Crystal record: K2PbSnBi2 (P3m1)

K2PbSnBi2 was derived from K2PbSnAs2 (P3m1) by replacing As by Bi.

The geometry is from r2SCAN (our DFT code, 500 eV cutoff) under symmetry constraints. Values from PBEsol (our DFT code), the machine-learned potential PET-OMat-S and LAK (VASP) follow a separate relaxation.

Computing times, on virtual CPUs of a shared AMD EPYC server
Method | k-points | One run
r2SCAN (our DFT code) | 7×7×2 | 44 s on 1 CPU
r2SCAN (VASP) | 7×7×2 | not given
PBEsol (our DFT code) | 7×7×2 | 24 s on 1 CPU
LAK (VASP) | 7×7×2 | not given
TASK (GPAW) | 7×7×2 | not given
PET-OMat-S | n/a | under 1 s on 1 CPU
One run is the wall time to compute the 6-atom cell from scratch, at fixed geometry with those k-points, plus any analysis of its bands, orbitals and charges, which differs between methods.

Spin-orbit coupling is left out of the properties listed below, though the crystal holds Bi and Pb.

The crystal is trigonal (P3m1). Its primitive cell in JSON:
{"lattice_angstrom": [[4.5961, 0.0, 0.0], [-2.298, 3.9803, 0.0], [0.0, 0.0, 12.9233]], "species": ["K", "K", "Bi", "Bi", "Sn", "Pb"], "fractional": [[0.0, 0.0, 0.0125], [0.3333, 0.6667, 0.5118], [0.0, 0.0, 0.3232], [0.3333, 0.6667, 0.8249], [0.6667, 0.3333, 0.2113], [0.6667, 0.3333, 0.7076]]}

At 0 K, r2SCAN finds no imaginary vibration at the zone centre.

Property | Method and value
Band gap (eV) | LAK gives 0.20
Formation energy (eV/atom) | r2SCAN gives −0.357, PBEsol gives −0.244, PET-OMat-S gives −0.244, LAK gives −0.336
Volume per atom (Å³) | r2SCAN gives 39.40, PBEsol gives 38.35, PET-OMat-S gives 41.04, LAK gives 41.89
Bulk modulus (GPa) | PBEsol gives 20, PET-OMat-S gives 18
Shear modulus (GPa) | PBEsol gives 11, PET-OMat-S gives 10
Debye temperature from elasticity (K) | PBEsol gives 134, PET-OMat-S gives 128
Highest TO phonon at Γ (cm⁻¹) | r2SCAN gives 148, PBEsol gives 146, PET-OMat-S gives 133